Relaxed structures: Pd2Si

One point defect at a time was put into Pd2Si: Si vacancy (site 1 of 2); Si vacancy (site 2 of 2); H interstitial. The perfect cell has 27 atoms. Its lattice was held, and the atoms relaxed.

Pd2Si (P31m), relaxed in PBE (VASP):
{"group": "P31m", "cell": {"a": 6.533, "c": 3.511}, "sites": [["Pd", "3c", 0, 0.3936, 0.5004], ["Pd", "3c", 0, 0.7348, 0.0005], ["Si", "1a", 0, 0, 0.5003], ["Si", "2b", "1/3", "2/3", 0.9985]]}

A neutral Si vacancy (site 1 of 2) in Pd2Si (P31m), 27-atom cell, relaxed in PBE (VASP):
{"group": "R3", "cell": {"a": 11.315, "c": 10.534}, "sites": [["Pd", "9b", 0.0729, 0.2268, 0.3359], ["Pd", "9b", 0.0804, 0.2383, 0.6678], ["Pd", "9b", 0.0829, 0.242, 0.9958], ["Pd", "9b", 0.1824, 0.7367, 0.1741], ["Pd", "9b", 0.1879, 0.7349, 0.8258], ["Pd", "9b", 0.189, 0.738, 0.4996], ["Si", "3a", 0, 0, 0.0166], ["Si", "3a", 0, 0, 0.6507], ["Si", "9b", 0.0009, 0.6742, 0.3341], ["Si", "9b", 0.005, 0.3339, 0.1667]]}

A neutral Si vacancy (site 2 of 2) in Pd2Si (P31m), 27-atom cell, relaxed in PBE (VASP):
{"group": "R3m", "cell": {"a": 11.315, "c": 10.534}, "sites": [["Pd", "9b", 0.085, 0.17, 0.6839], ["Pd", "9b", 0.0866, 0.1733, 0.3305], ["Pd", "9b", 0.0897, 0.1793, 0.9865], ["Pd", "9b", 0.1944, 0.3889, 0.505], ["Pd", "9b", 0.2035, 0.4069, 0.169], ["Pd", "9b", 0.2053, 0.4105, 0.8258], ["Si", "3a", 0, 0, 0.1523], ["Si", "3a", 0, 0, 0.5091], ["Si", "18c", 0.0008, 0.332, 0.6672]]}

A neutral H interstitial in Pd2Si (P31m), 27-atom cell, relaxed in PBE (VASP):
28
Lattice="3.2663 5.6574 -3.5113 3.2663 -5.6574 -3.5113 -6.5326 0 -3.5113" pbc="T T T"
Si 0.03 -0.023 -8.769
Pd -0.92 1.477 -7.07
Si -0.019 -3.792 -6.989
Si -3.275 -1.913 -6.983
Si 3.274 -1.903 -6.999
Pd -0.834 -1.534 -7.008
Pd 1.741 0.067 -6.956
Si -3.245 1.927 -6.826
Pd -2.025 -3.443 -5.272
Pd 1.318 -2.201 -5.265
Pd 3.988 -0.18 -5.265
Pd -2.594 -0.038 -5.291
Si -0.09 0.026 -5.271
H 2.447 0.706 -5.254
Pd 1.077 2.362 -5.269
Pd -1.898 3.482 -5.23
Si 0.037 -3.734 -3.698
Si -3.298 -1.896 -3.565
Pd 1.731 0.062 -3.566
Pd 2.379 -4.201 -3.513
Pd -0.873 -1.515 -3.537
Pd -4.808 0.007 -3.531
Pd -0.925 1.464 -3.474
Pd 2.454 4.128 -3.51
Pd 1.299 -2.211 -1.813
Si -0.004 -0.032 -1.769
Pd 1.24 2.235 -1.76
Pd -2.59 -0.092 -1.735
